Computed properties of Mg2LiInS4 (I-42m)

This crystal was modelled from Mg2AgInS4 (I-42m) by replacing Ag by Li.

Structure relaxed by r2SCAN in our DFT code. Also run on that structure: the hybrid HSE06 (VASP) and LDA+SOC (GPAW). Relaxed separately: PBEsol (our DFT code).

Computing times, on virtual CPUs of a shared AMD EPYC server
Method | k-points | One run
r2SCAN (our DFT code) | 6×6×6 | 67 s on 1 CPU
PBEsol (our DFT code) | 6×6×6 | 32 s on 1 CPU
LDA+SOC (GPAW) | 6×6×6 | not given
r2SCAN+D4 (our DFT code) | 6×6×6 | 36 s on 1 CPU
TASK (GPAW) | 6×6×6 | not given
HSE06 (VASP) | 3×3×3 | not given
HISS (our DFT code) | 3×3×3 | 56 s on 1 CPU
One run is the wall time to compute the 8-atom cell from scratch, at fixed geometry with those k-points, plus any analysis of its bands, orbitals and charges, which differs between methods.

The formation energy's elemental references include the S8 molecule.

The crystal is tetragonal (I-42m). Its primitive cell in POSCAR format:
Mg2LiInS4
1.0
-2.8461 2.8461 5.6257
2.8461 -2.8461 5.6257
2.8461 2.8461 -5.6257
Mg S Li In
2 4 1 1
Direct
0.25 0.75 0.5
0.75 0.25 0.5
0.1222 0.6261 0
0.3739 0.3739 0.4961
0.6261 0.1222 0
0.8778 0.8778 0.5039
0 0 0
0.5 0.5 0

Li has 4 S at 2.45 Å; Mg has 4 S at 2.45 Å; In has 4 S at 2.47 Å.

Band gap (eV): r2SCAN gives 3.29, HSE06 gives 3.84, PBEsol gives 2.65, LDA+SOC gives 2.49
Formation energy (eV/atom): r2SCAN gives −1.407, PBEsol gives −1.187
Volume per atom (Å³): r2SCAN gives 22.78, PBEsol gives 22.52
Mean static permittivity: r2SCAN gives 6.8, PBEsol gives 7.3
Bulk modulus (GPa): PBEsol gives 47
Harmonic-mean electron mass (m_e): r2SCAN gives 0.338, PBEsol gives 0.296
Harmonic-mean hole mass (m_e): r2SCAN gives 0.69, PBEsol gives 0.63
Mean electronic permittivity: r2SCAN gives 4.16, PBEsol gives 4.60

In r2SCAN the gap is direct; the valence edge is mainly S p. TASK in the program GPAW disagrees on the harmonic-mean electron mass, giving 0.537 m_e.

At 0 K, r2SCAN finds no imaginary vibration at the zone centre.